Relaxed structures: LaVO4

In LaVO4, one V atom in 6 was replaced by Zr or Sn. All runs used one cell of 36 atoms, in which the atoms and the lattice relaxed.

Zr substituting for V in LaVO4 (I41/amd), 1 in 6, spin-polarized, relaxed in PBE (VASP):
{"group": "I-4m2", "cell": {"a": 7.535, "c": 20.041}, "sites": [["La", "2b", 0, 0, 0.5], ["La", "2c", 0, 0.5, 0.25], ["La", "4e", 0, 0, 0.1696], ["La", "4f", 0, 0.5, 0.5856], ["O", "8i", 0, 0.1756, 0.6105], ["O", "8i", 0, 0.1779, 0.2794], ["O", "8i", 0, 0.1894, 0.9328], ["O", "8i", 0, 0.3222, 0.8038], ["O", "8i", 0, 0.3227, 0.4713], ["O", "8i", 0, 0.3238, 0.139], ["V", "2d", 0, 0.5, 0.75], ["V", "4e", 0, 0, 0.3344], ["V", "4f", 0, 0.5, 0.0836], ["Zr", "2a", 0, 0, 0]]}

Sn substituting for V in LaVO4 (I41/amd), 1 in 6, spin-polarized, relaxed in PBE (VASP):
{"group": "I-4m2", "cell": {"a": 7.529, "c": 20.018}, "sites": [["La", "2b", 0, 0, 0.5], ["La", "2c", 0, 0.5, 0.25], ["La", "4e", 0, 0, 0.1698], ["La", "4f", 0, 0.5, 0.5845], ["O", "8i", 0, 0.1759, 0.6104], ["O", "8i", 0, 0.1777, 0.2795], ["O", "8i", 0, 0.1899, 0.9329], ["O", "8i", 0, 0.3226, 0.8042], ["O", "8i", 0, 0.3227, 0.4711], ["O", "8i", 0, 0.3239, 0.1396], ["Sn", "2a", 0, 0, 0], ["V", "2d", 0, 0.5, 0.75], ["V", "4e", 0, 0, 0.3346], ["V", "4f", 0, 0.5, 0.0841]]}
